Pb2ZnS2Se (P3m1)

This crystal was modelled from Pb2SnS2Se (P3m1; itself made from PbS by substitution) by replacing Sn by Zn.

How was it computed?
Quantum ESPRESSO relaxed the cell in PBE, with GBRV 1.5 ultrasoft PBE pseudopotentials, cutoffs of 60 Ry for the orbitals and 480 Ry for the density, and Gaussian smearing of 0.02 eV. That geometry also served for the hybrid HSE06@PBE (GPAW) and LAK (VASP). A copy was also relaxed with the machine-learned potential PET-OMAD-S.

Computing times, on virtual CPUs of a shared server
Method | k-points | One run
PBE (Quantum ESPRESSO) | 7×7×3 | 3.1 min on 2 CPUs
LAK (VASP) | 7×7×3 | not given
HSE06@PBE (GPAW) | 4×4×2 | not given
PET-OMAD-S | n/a | under 1 s on 1 CPU
One run is the wall time to compute the 6-atom cell from scratch, at fixed geometry with those k-points, plus any analysis of its bands, orbitals and charges, which differs between methods.

A machine-learned potential finds that this structure, once disturbed, distorts and gains at least 91 meV per atom. The HSE06@PBE k-mesh misses a band edge, which was reached by a step of 0.60 eV along the PBE bands. Spin-orbit coupling is left out of the properties listed below, though the crystal holds Pb. The formation energy's elemental references include the S8 molecule.

Where are the atoms?
The crystal is trigonal (P3m1). Its primitive cell in fractional coordinates:
a, b, c = 4.084, 4.084, 10.522 Å; α, β, γ = 90°, 90°, 120°
S 0 0 0.509
S 0.6667 0.3333 0.154
Se 0.3333 0.6667 0.7794
Zn 0.6667 0.3333 0.6878
Pb 0 0 0.008
Pb 0.3333 0.6667 0.3619

Zn has 3 S at 3.02 and 3 Se at 2.55 Å.

What does the calculation predict?
Property | Method and value
Band gap (eV) | PBE gives 0.73, HSE06@PBE gives 1.12, LAK gives 1.17
Formation energy (eV/atom) | PBE gives −0.482, PET-OMAD-S gives −0.495
Volume per atom (Å³) | PBE gives 25.33, PET-OMAD-S gives 22.90
Bulk modulus (GPa) | PET-OMAD-S gives 62

In PBE the gap is indirect; the conduction edge is mainly Pb p and Zn s.

What is known of its stability?
At 0 K, PET-OMAD-S finds no imaginary vibration in a supercell of 24 atoms.